Computed properties of Ru4IrNi3 (Fmm2)

The starting structure is that of Ru (P6_3/mmc), with 3/8 of the Ru replaced by Ni and 1/8 of the Ru replaced by Ir in one ordered arrangement.

Method
Structure relaxed by PBEsol in the program Quantum ESPRESSO. Relaxed separately: the machine-learned potential PET-OMat-S.

Computing times, on virtual CPUs of a shared server
Method | k-points | One run
PBEsol (Quantum ESPRESSO) | 10×10×10 | 4.1 min on 16 CPUs
r2SCAN (VASP) | 10×10×10 | not given
PET-OMat-S | n/a | under 1 s on 1 CPU
One run is the wall time to compute the 8-atom cell from scratch, at fixed geometry with those k-points, plus any analysis of its bands, orbitals and charges, which differs between methods.

The density of states is a broadened average over interpolated bands, and can be 20% or more from the value at the Fermi level itself. The properties listed below are for a state with no moment on Ni.

Structure
data_Ru4IrNi3
_symmetry_space_group_name_H-M 'Fmm2'
_symmetry_Int_Tables_number 42
_cell_length_a 5.264
_cell_length_b 8.276
_cell_length_c 9.148
_cell_angle_alpha 90
_cell_angle_beta 90
_cell_angle_gamma 90
loop_
_atom_site_label
_atom_site_fract_x
_atom_site_fract_y
_atom_site_fract_z
Ni1 0.2525 0 0.042
Ni2 0 0 0.791
Ru1 0 0.2527 0.4614
Ru2 0.25 0.25 0.204
Ir1 0 0 0.294

Properties
Formation energy (eV/atom): PBEsol gives 0.119, PET-OMat-S gives 0.110
Volume per atom (Å³): PBEsol gives 12.45, PET-OMat-S gives 12.90
Bulk modulus (GPa): PET-OMat-S gives 257
Density of states at E_F (states/eV per atom): PBEsol gives 1.25

It has no band gap in PBEsol, and the states at the Fermi level are mainly Ru d and Ni d.

Stability
At 0 K, PET-OMat-S finds no imaginary vibration in a supercell of 64 atoms. In PBEsol it is unstable against its elements.